Relaxed structures: Co6Pd2FeNi

In Co6Pd2FeNi, every Pd atom was replaced by Cu, Ag or Pt. Each began in the structure of Co6Pd2FeNi, and the atoms and the lattice relaxed within its symmetry.

Co6Pd2FeNi (Amm2), spin-polarized, relaxed in r2SCAN:
{"group": "Amm2", "cell": {"a": 4.074, "b": 2.604, "c": 22.286}, "sites": [["Co", "2a", 0, 0, 0.0616], ["Co", "2a", 0, 0, 0.466], ["Co", "2a", 0, 0, 0.8743], ["Co", "2b", 0.5, 0, 0.1235], ["Co", "2b", 0.5, 0, 0.5325], ["Co", "2b", 0.5, 0, 0.9414], ["Fe", "2b", 0.5, 0, 0.3462], ["Ni", "2a", 0, 0, 0.6562], ["Pd", "2a", 0, 0, 0.2739], ["Pd", "2b", 0.5, 0, 0.7245]]}

Co6Cu2FeNi (Amm2), spin-polarized, relaxed in r2SCAN:
{"group": "Amm2", "cell": {"a": 4.037, "b": 2.508, "c": 21.632}, "sites": [["Co", "2a", 0, 0, 0.065], ["Co", "2a", 0, 0, 0.4648], ["Co", "2a", 0, 0, 0.8677], ["Co", "2b", 0.5, 0, 0.1306], ["Co", "2b", 0.5, 0, 0.5335], ["Co", "2b", 0.5, 0, 0.9376], ["Cu", "2a", 0, 0, 0.2655], ["Cu", "2b", 0.5, 0, 0.7326], ["Fe", "2b", 0.5, 0, 0.3395], ["Ni", "2a", 0, 0, 0.6632]]}

Co6Ag2FeNi (Amm2), spin-polarized, relaxed in r2SCAN:
{"group": "Amm2", "cell": {"a": 3.977, "b": 2.695, "c": 23.519}, "sites": [["Ag", "2a", 0, 0, 0.2791], ["Ag", "2b", 0.5, 0, 0.7178], ["Co", "2a", 0, 0, 0.054], ["Co", "2a", 0, 0, 0.462], ["Co", "2a", 0, 0, 0.8783], ["Co", "2b", 0.5, 0, 0.1181], ["Co", "2b", 0.5, 0, 0.5352], ["Co", "2b", 0.5, 0, 0.9511], ["Fe", "2b", 0.5, 0, 0.3625], ["Ni", "2a", 0, 0, 0.6419]]}

Co6Pt2FeNi (Amm2), spin-polarized, relaxed in r2SCAN:
{"group": "Amm2", "cell": {"a": 4.064, "b": 2.661, "c": 22.285}, "sites": [["Co", "2a", 0, 0, 0.0592], ["Co", "2a", 0, 0, 0.4636], ["Co", "2a", 0, 0, 0.8739], ["Co", "2b", 0.5, 0, 0.123], ["Co", "2b", 0.5, 0, 0.5341], ["Co", "2b", 0.5, 0, 0.9451], ["Fe", "2b", 0.5, 0, 0.3494], ["Ni", "2a", 0, 0, 0.6536], ["Pt", "2a", 0, 0, 0.2755], ["Pt", "2b", 0.5, 0, 0.7225]]}

Co6Cu2FeNi (Amm2), held on the lattice of Co6Pd2FeNi, spin-polarized, relaxed in PBEsol:
{"group": "Amm2", "cell": {"a": 4.058, "b": 2.548, "c": 22.209}, "sites": [["Co", "2a", 0, 0, 0.065], ["Co", "2a", 0, 0, 0.4667], ["Co", "2a", 0, 0, 0.8701], ["Co", "2b", 0.5, 0, 0.1294], ["Co", "2b", 0.5, 0, 0.533], ["Co", "2b", 0.5, 0, 0.9367], ["Cu", "2a", 0, 0, 0.2672], ["Cu", "2b", 0.5, 0, 0.7311], ["Fe", "2b", 0.5, 0, 0.3387], ["Ni", "2a", 0, 0, 0.6621]]}

Co6Cu2FeNi (Amm2), held on the lattice of Co6Pd2FeNi, spin-polarized, relaxed in r2SCAN:
{"group": "Amm2", "cell": {"a": 4.074, "b": 2.605, "c": 22.283}, "sites": [["Co", "2a", 0, 0, 0.0634], ["Co", "2a", 0, 0, 0.4609], ["Co", "2a", 0, 0, 0.8661], ["Co", "2b", 0.5, 0, 0.129], ["Co", "2b", 0.5, 0, 0.5342], ["Co", "2b", 0.5, 0, 0.9414], ["Cu", "2a", 0, 0, 0.2654], ["Cu", "2b", 0.5, 0, 0.7328], ["Fe", "2b", 0.5, 0, 0.3441], ["Ni", "2a", 0, 0, 0.6626]]}
